Computed properties of RbLiBr2 (P4/nmm)

The starting structure is a calculated one from the Alexandria database (agm002157340).

How was it computed?
The geometry is from HSE06 (our DFT code, 420 eV cutoff) under symmetry constraints. Values from r2SCAN (our DFT code) follow a separate relaxation.

Computing times, on virtual CPUs of a shared AMD EPYC server
Method | k-points | One run
HSE06 (our DFT code) | 5×5×3 | 77 s on 2 CPUs
HSE06 (VASP) | 3×3×2 | not given
r2SCAN (our DFT code) | 5×5×3 | 26 s on 1 CPU
rSCAN (Quantum ESPRESSO) | 5×5×3 | not given
DD-RSH-CAM (VASP) | 3×3×2 | not given
HSE06+BSE (VASP) | 5×5×3 | not given
One run is the wall time to compute the 8-atom cell from scratch, at fixed geometry with those k-points, plus any analysis of its bands, orbitals and charges, which differs between methods. One run of DD-RSH-CAM (VASP) leaves out the run for its permittivity. Semilocal runs correct the energies, forces and stresses of HSE06 (VASP) for a coarse k-mesh, and a single run's time leaves them out. The time of a method with +BSE in its name includes its semilocal bands and screening, but not the run whose gap it borrows.

The formation energy's elemental references include the Br2 molecule.

Where are the atoms?
The crystal is tetragonal (P4/nmm). Its primitive cell in JSON:
{"lattice_angstrom": [[5.0806, 0.0, 0.0], [0.0, 5.0806, 0.0], [0.0, 0.0, 9.7613]], "species": ["Li", "Li", "Br", "Br", "Br", "Br", "Rb", "Rb"], "fractional": [[0.5, 0.0, 0.9142], [0.0, 0.5, 0.0858], [0.0, 0.0, 0.0], [0.5, 0.5, 0.0], [0.5, 0.0, 0.6595], [0.0, 0.5, 0.3405], [0.5, 0.0, 0.3051], [0.0, 0.5, 0.6949]]}

What is known of its stability?
At 0 K, HSE06 finds no imaginary vibration at the zone centre, though PBEsol in the program VASP finds it unstable against strain.

What does the calculation predict?
Method | Band gap (eV) | Formation energy (eV/atom) | Volume per atom (Å³) | Harmonic-mean electron mass (m_e)
HSE06 | 4.98 | −1.816 | 31.50 | n/a
r2SCAN | 4.67 | −1.950 | 30.94 | 0.376

In HSE06 the gap is indirect; the conduction edge is mainly Br s and Rb s. The hybrid DD-RSH-CAM in the program VASP disagrees on the band gap, giving 6.91 eV. Local-orbital LDA in the program SIESTA disagrees on the volume per atom, giving 27.89 Å³. Excitons were added by the Bethe-Salpeter equation (HSE06+BSE, in VASP), on PBEsol bands moved rigidly to the gap of HSE06. The equation's k-mesh and limited bands can put its refractive index 5% off, or 10% near the absorption edge. HSE06's gap is often 1 to 3 eV too narrow in a wide-gap crystal, and about 1 eV in a thin film, which puts the excitons too low by as much, and an index up to 15% too high. In HSE06+BSE, the mean refractive index at 589 nm is 1.86.

What has been measured?
A sample of this composition has been made, with a cell that fits Cmcm (quoted by Gaebell and Meyer, 1984).